Relaxed structures: CuI2O6

One point defect at a time was put into CuI2O6: O vacancy (site 3 of 4); Cu vacancy; Cu interstitial. The perfect cell has 36 atoms. Its lattice was held, and the atoms relaxed.

CuI2O6 (P21/m), spin-polarized, relaxed in r2SCAN+D3(BJ):
{"group": "P2_1/m", "cell": {"a": 4.975, "b": 6.305, "c": 8.176, "beta": 92.13}, "sites": [["Cu", "2a", 0, 0, 0], ["I", "2e", 0.0295, 0.75, 0.6568], ["I", "2e", 0.4622, 0.75, 0.2621], ["O", "2e", 0.1352, 0.75, 0.8814], ["O", "2e", 0.3056, 0.25, 0.899], ["O", "4f", 0.2376, 0.5321, 0.1912], ["O", "4f", 0.2475, 0.5357, 0.5971]]}

CuI2O6 (P21/m), spin-polarized, relaxed in rVV10:
{"group": "P2_1/m", "cell": {"a": 5.076, "b": 6.299, "c": 8.258, "beta": 92.0}, "sites": [["Cu", "2a", 0, 0, 0], ["I", "2e", 0.0297, 0.75, 0.6531], ["I", "2e", 0.4628, 0.75, 0.2642], ["O", "2e", 0.144, 0.75, 0.8813], ["O", "2e", 0.3104, 0.25, 0.9015], ["O", "4f", 0.2329, 0.5266, 0.1946], ["O", "4f", 0.2506, 0.5318, 0.5905]]}

CuI2O6 (P21/m), spin-polarized, relaxed in r2SCAN+rVV10:
{"group": "P2_1/m", "cell": {"a": 4.943, "b": 6.277, "c": 8.157, "beta": 91.91}, "sites": [["Cu", "2a", 0, 0, 0], ["I", "2e", 0.0271, 0.75, 0.6563], ["I", "2e", 0.4645, 0.75, 0.2639], ["O", "2e", 0.1378, 0.75, 0.8805], ["O", "2e", 0.3006, 0.25, 0.8978], ["O", "4f", 0.2392, 0.531, 0.1913], ["O", "4f", 0.2479, 0.5349, 0.5956]]}

A neutral O vacancy (site 3 of 4) in CuI2O6 (P21/m), 36-atom cell, spin-polarized, relaxed in r2SCAN+D3(BJ):
35
Lattice="-4.9753 6.3052 0.0037 -4.9753 -6.3052 0.0037 4.6774 0 8.1672" pbc="T T T"
Cu -4.937 -6.245 0.014
Cu -4.981 0.007 0.022
Cu -4.976 3.168 0.045
O -1.525 1.516 0.819
O -6.44 1.556 0.833
O -5.707 -1.586 0.968
O -5.533 4.824 1.014
O -3.901 -3.399 1.479
O -3.833 0.173 1.574
O -3.814 2.938 1.579
I -2.91 -4.944 1.935
I -2.731 1.543 2.146
I -5.229 -1.642 2.794
I -0.197 -1.57 2.869
O -1.4 -2.793 3.336
O -6.391 -0.346 3.289
O -1.147 -0.079 3.278
O -1.312 3.267 3.263
O -3.973 0.214 4.83
O -3.988 2.907 4.85
O 1.13 0.292 4.925
O -3.95 -3.287 4.96
I -5.086 1.55 5.329
I -0.019 1.608 5.402
I -2.53 4.729 6.038
I -2.549 -1.547 6.053
O -1.5 -2.96 6.609
O -1.394 -0.208 6.599
O 3.537 -0.205 6.577
O -1.436 3.366 6.657
O -4.583 1.569 7.163
O 0.417 1.598 7.242
O 1.231 -1.56 7.343
O -3.713 -1.466 7.416
Cu -0.349 -3.156 8.134

A neutral O vacancy (site 3 of 4) in CuI2O6 (P21/m), 36-atom cell, spin-polarized, relaxed in rVV10:
35
Lattice="-5.0764 6.2992 -0.0029 -5.0764 -6.2992 -0.0029 4.7835 0 8.256" pbc="T T T"
Cu -5.067 -6.249 0.006
Cu -5.069 -0.002 0.004
Cu -5.079 3.165 0.034
O -1.584 1.523 0.801
O -6.566 1.571 0.811
O -5.849 -1.589 0.973
O -0.631 -1.484 1.022
O -4.013 -3.406 1.547
O -3.922 0.131 1.607
O -3.928 2.966 1.623
I -2.903 -4.931 2.018
I -2.786 1.541 2.182
I -5.319 -1.632 2.847
I -0.215 -1.565 2.928
O -6.498 -0.282 3.35
O -1.213 -0.05 3.347
O -1.442 -2.808 3.443
O -1.37 3.278 3.362
O -4.017 0.185 4.835
O -4.03 2.925 4.847
O -4.016 -3.263 4.936
O 1.152 0.266 4.885
I -5.168 1.545 5.356
I -0.026 1.607 5.414
I -2.598 -1.556 6.109
I -2.584 4.719 6.064
O -1.397 -0.179 6.64
O 3.619 -0.168 6.6
O -1.494 -2.999 6.657
O -1.43 3.331 6.682
O -4.619 1.559 7.239
O 0.478 1.592 7.299
O 1.283 -1.564 7.428
O -3.764 -1.476 7.521
Cu -0.341 -3.17 8.23

A neutral O vacancy (site 3 of 4) in CuI2O6 (P21/m), 36-atom cell, spin-polarized, relaxed in r2SCAN+rVV10:
35
Lattice="-4.943 6.2767 -0.0055 -4.943 -6.2767 -0.0055 4.6622 0 8.158" pbc="T T T"
Cu -4.911 -6.22 0.006
Cu -4.946 0.008 0.011
Cu -4.946 3.152 0.035
O -1.478 1.502 0.825
O -6.368 1.553 0.833
O -5.68 -1.576 0.962
O -5.516 4.799 1.009
O -3.859 -3.371 1.47
O -3.789 0.162 1.559
O -3.77 2.931 1.562
I -2.871 -4.916 1.951
I -2.696 1.534 2.148
I -5.176 -1.631 2.781
I -0.18 -1.563 2.867
O -1.377 -2.79 3.346
O -6.34 -0.331 3.28
O -1.146 -0.08 3.285
O -1.301 3.254 3.266
O -3.938 0.203 4.802
O -3.945 2.894 4.823
O -3.913 -3.27 4.926
O 1.127 0.281 4.9
I -5.055 1.54 5.304
I -0.022 1.599 5.385
I -2.534 -1.538 6.026
I -2.515 4.704 5.999
O -1.489 -2.95 6.598
O -1.386 -0.195 6.585
O 3.513 -0.198 6.561
O -1.422 3.344 6.636
O -4.531 1.557 7.133
O 0.442 1.591 7.217
O 1.208 -1.556 7.311
O -3.707 -1.454 7.387
Cu -0.324 -3.138 8.115

A neutral Cu vacancy in CuI2O6 (P21/m), 36-atom cell, spin-polarized, relaxed in r2SCAN+D3(BJ):
{"group": "P-1", "cell": {"a": 8.032, "b": 8.032, "c": 9.412, "alpha": 107.91, "beta": 107.91, "gamma": 103.45}, "sites": [["Cu", "1e", 0.5, 0.5, 0], ["Cu", "2i", 0.2378, 0.7481, 0.9982], ["I", "2i", 0.0084, 0.7874, 0.2566], ["I", "2i", 0.071, 0.3186, 0.335], ["I", "2i", 0.4567, 0.1906, 0.6586], ["I", "2i", 0.4783, 0.7288, 0.7492], ["O", "2i", 0.0081, 0.2862, 0.118], ["O", "2i", 0.029, 0.0327, 0.8073], ["O", "2i", 0.128, 0.5693, 0.4227], ["O", "2i", 0.1887, 0.416, 0.8995], ["O", "2i", 0.1992, 0.751, 0.184], ["O", "2i", 0.2124, 0.1651, 0.6016], ["O", "2i", 0.2732, 0.7348, 0.8092], ["O", "2i", 0.3123, 0.3258, 0.3785], ["O", "2i", 0.3425, 0.0723, 0.0835], ["O", "2i", 0.4191, 0.9443, 0.5996], ["O", "2i", 0.4813, 0.751, 0.1131], ["O", "2i", 0.487, 0.462, 0.1873]]}

A neutral Cu vacancy in CuI2O6 (P21/m), 36-atom cell, spin-polarized, relaxed in rVV10:
{"group": "P-1", "cell": {"a": 8.09, "b": 8.09, "c": 9.542, "alpha": 108.35, "beta": 108.35, "gamma": 102.27}, "sites": [["Cu", "1e", 0.5, 0.5, 0], ["Cu", "2i", 0.2364, 0.7499, 0.9991], ["I", "2i", 0.0071, 0.789, 0.2604], ["I", "2i", 0.0723, 0.3216, 0.3383], ["I", "2i", 0.4554, 0.1885, 0.6545], ["I", "2i", 0.477, 0.7281, 0.7465], ["O", "2i", 0.0143, 0.2884, 0.119], ["O", "2i", 0.0313, 0.0278, 0.8035], ["O", "2i", 0.1269, 0.576, 0.4274], ["O", "2i", 0.19, 0.4154, 0.8998], ["O", "2i", 0.2036, 0.7517, 0.1881], ["O", "2i", 0.2052, 0.1583, 0.593], ["O", "2i", 0.2679, 0.7376, 0.8074], ["O", "2i", 0.3201, 0.3316, 0.3883], ["O", "2i", 0.3401, 0.0769, 0.0818], ["O", "2i", 0.4196, 0.9381, 0.5952], ["O", "2i", 0.4848, 0.7551, 0.1132], ["O", "2i", 0.4914, 0.4707, 0.1929]]}

A neutral Cu vacancy in CuI2O6 (P21/m), 36-atom cell, spin-polarized, relaxed in r2SCAN+rVV10:
{"group": "P-1", "cell": {"a": 7.989, "b": 7.989, "c": 9.396, "alpha": 107.91, "beta": 107.91, "gamma": 103.56}, "sites": [["Cu", "1e", 0.5, 0.5, 0], ["Cu", "2i", 0.2377, 0.7494, 0.9985], ["I", "2i", 0.0076, 0.7873, 0.2581], ["I", "2i", 0.0696, 0.3183, 0.3359], ["I", "2i", 0.4573, 0.1912, 0.6581], ["I", "2i", 0.4783, 0.7284, 0.7468], ["O", "2i", 0.0101, 0.287, 0.1192], ["O", "2i", 0.0285, 0.0322, 0.8075], ["O", "2i", 0.1261, 0.5708, 0.4231], ["O", "2i", 0.1921, 0.4173, 0.8991], ["O", "2i", 0.1978, 0.7484, 0.1839], ["O", "2i", 0.2103, 0.1625, 0.6], ["O", "2i", 0.2741, 0.7374, 0.8095], ["O", "2i", 0.3141, 0.3287, 0.3823], ["O", "2i", 0.3394, 0.072, 0.0856], ["O", "2i", 0.4198, 0.943, 0.5988], ["O", "2i", 0.483, 0.753, 0.114], ["O", "2i", 0.4872, 0.4631, 0.1882]]}

A neutral Cu interstitial in CuI2O6 (P21/m), 36-atom cell, spin-polarized, relaxed in r2SCAN+D3(BJ):
37
Lattice="-4.9753 6.3052 0.0037 -4.9753 -6.3052 0.0037 4.6774 0 8.1672" pbc="T T T"
Cu -5.046 3.015 0.008
O -6.504 1.506 0.828
O -1.581 1.504 0.839
O -5.726 4.672 0.877
O -5.727 -1.674 0.992
O -3.806 -3.39 1.53
O -8.833 0.163 1.497
O -3.873 0.126 1.573
O -3.849 2.862 1.559
I -2.768 -4.796 2.121
I -2.792 1.488 2.195
I -0.288 -1.609 2.697
I -5.211 -1.676 2.784
O -1.388 -2.946 3.25
O -1.371 -0.247 3.218
O -6.346 -0.367 3.333
O -1.297 3.238 3.318
O -3.897 2.912 4.728
O -3.912 -3.557 4.847
O 1.018 -0.099 4.845
O -3.899 0.205 4.762
I -4.996 1.575 5.246
I -0.39 1.833 5.406
I 2.148 -1.266 5.703
I -2.581 -1.543 5.916
O -1.256 3.14 6.396
O 3.296 -0.003 6.502
O -1.506 -2.976 6.575
O -1.531 -0.209 6.597
O 0.431 1.446 7.137
O -4.544 1.546 7.061
O -3.843 -1.606 7.18
O 1.178 -1.588 7.179
Cu 2.328 1.802 7.179
Cu -5.276 -0.064 8.047
Cu -0.158 -3.123 8.063
Cu -0.347 -0.092 8.151

A neutral Cu interstitial in CuI2O6 (P21/m), 36-atom cell, spin-polarized, relaxed in rVV10:
37
Lattice="-5.0764 6.2992 -0.0029 -5.0764 -6.2992 -0.0029 4.7835 0 8.256" pbc="T T T"
Cu -5.175 3.022 0.002
O -6.658 1.506 0.811
O -1.625 1.507 0.842
O -0.805 -1.619 0.892
O -5.87 -1.677 0.98
O -9.03 0.137 1.549
O -3.888 -3.344 1.574
O -3.973 0.097 1.607
O -3.954 2.896 1.593
I -2.81 -4.787 2.171
I -2.853 1.496 2.237
I -5.31 -1.663 2.813
I -0.286 -1.595 2.762
O -1.407 -0.217 3.322
O -1.414 -2.962 3.353
O -6.483 -0.331 3.391
O -1.349 3.223 3.383
O -3.936 2.915 4.735
O -3.985 -3.523 4.82
O 1.05 -0.121 4.831
O -3.974 0.158 4.758
I -5.091 1.568 5.274
I -0.398 1.83 5.395
I 2.216 -1.293 5.74
I -2.623 -1.547 5.942
O -1.276 3.152 6.443
O 3.397 0.039 6.545
O -1.504 -3.038 6.625
O -1.525 -0.186 6.616
O -4.582 1.525 7.136
O 0.453 1.473 7.229
O -3.882 -1.616 7.264
O 1.236 -1.581 7.262
Cu 2.349 1.773 7.259
Cu -0.128 -3.132 8.145
Cu -5.335 -0.091 8.112
Cu -0.34 -0.091 8.221

A neutral Cu interstitial in CuI2O6 (P21/m), 36-atom cell, spin-polarized, relaxed in r2SCAN+rVV10:
37
Lattice="-4.943 6.2767 -0.0055 -4.943 -6.2767 -0.0055 4.6622 0 8.158" pbc="T T T"
Cu -5.02 3.003 -0.005
O -6.445 1.498 0.829
O -1.547 1.498 0.838
O -5.7 4.653 0.871
O -5.698 -1.669 0.985
O -3.777 -3.371 1.53
O -8.768 0.154 1.487
O -3.817 2.855 1.541
O -3.839 0.118 1.557
I -2.739 -4.775 2.135
I -2.763 1.481 2.192
I -0.272 -1.603 2.694
I -5.159 -1.665 2.77
O -1.377 -2.941 3.25
O -1.361 -0.245 3.222
O -6.297 -0.353 3.32
O -1.289 3.227 3.32
O -3.861 0.205 4.73
O -3.864 2.911 4.7
O -3.877 -3.531 4.821
O 1.015 -0.089 4.83
I -4.964 1.573 5.222
I -0.387 1.818 5.385
I 2.147 -1.267 5.682
I -2.562 -1.539 5.88
O -1.258 3.123 6.383
O 3.297 -0.006 6.488
O -1.479 -2.963 6.553
O -1.525 -0.199 6.577
O -4.483 1.538 7.031
O -3.827 -1.605 7.146
O 0.437 1.44 7.119
O 1.179 -1.581 7.163
Cu 2.328 1.787 7.178
Cu -0.136 -3.112 8.047
Cu -5.209 -0.072 8.014
Cu -0.339 -0.094 8.131
